Tetragonal NiPdTl12 from first principles

This crystal was derived from PdIn6 (P4/mmm) by replacing In by Tl, then replacing 50% of the Pd by Ni in an ordered pattern.

Our DFT code relaxed the cell in r2SCAN, with our DFT code's soft PAW datasets, plane waves to 500 eV, Gaussian smearing of 0.1 eV. A copy was also relaxed with the hybrid HSE06 (our DFT code) and PBEsol (our DFT code).

Computing times, on virtual CPUs of a shared AMD EPYC server
Method | k-points | One run
r2SCAN (our DFT code) | 5×5×5 | 84 s on 1 CPU
r2SCAN (VASP) | 5×5×5 | not given
PBEsol (our DFT code) | 5×5×5 | 49 s on 1 CPU
r2SCAN (our DFT code, second run) | 5×5×5 | 54 s on 1 CPU
HSE06 (our DFT code) | 5×5×5 | 61 s on 12 CPUs
PBEsol+DMFT (w2dynamics) | 6×6×6 | not given
One run is the wall time to compute the 14-atom cell from scratch, at fixed geometry with those k-points, plus any analysis of its bands, orbitals and charges, which differs between methods. DMFT's k-points and times are for primitive cells, which can have fewer atoms, and one run covers its bands and all the iterations of its loop.

A machine-learned potential finds that this structure, once disturbed, distorts and gains at least 8 meV per atom. The properties listed below are for a state with no moment on Ni. HSE06 tends to make a metal's bands too wide and its moments too large, so a GGA is often nearer to measurement. The density of states is a broadened average over interpolated bands, and can be 20% or more from the value at the Fermi level itself.

The crystal is tetragonal (I4/mmm). Its primitive cell in POSCAR format:
NiPdTl12
1.0
-4.712 4.712 0
-4.712 -4.712 0
4.712 0 8.6162
Ni Pd Tl
1 1 12
Direct
0 0 0
0.5 0.5 0
0.2545 0.2545 0.509
0.7455 0.7455 0.491
0.25 0.75 0.5
0.75 0.25 0.5
0.3386 0.8492 0.1878
0.8492 0.3386 0.1878
0.6614 0.1508 0.8122
0.1508 0.6614 0.8122
0.8492 0.8492 0.1878
0.3386 0.3386 0.1878
0.1508 0.1508 0.8122
0.6614 0.6614 0.8122

At 0 K, PBEsol finds a vibration that is very soft or unstable. In r2SCAN it is unstable against its elements.

Property | Method and value
Formation energy (eV/atom) | r2SCAN gives 0.048, HSE06 gives 0.025, PBEsol gives 0.050
Volume per atom (Å³) | r2SCAN gives 27.33, HSE06 gives 27.37, PBEsol gives 26.09
Density of states within 0.4 eV of E_F (states/eV per atom) | r2SCAN gives 0.49, HSE06 gives 0.43, PBEsol gives 0.50

It has no band gap in r2SCAN. It has none in HSE06 either. Dynamical mean-field theory (PBEsol+DMFT in w2dynamics; U = 8.5 eV and J = 0.93 eV on Ni d) describes the paramagnet at 600 K. Such results depend on U and J. The paramagnet is a Fermi liquid. It has a mass enhancement of 1.1 and no large unscreened d moment.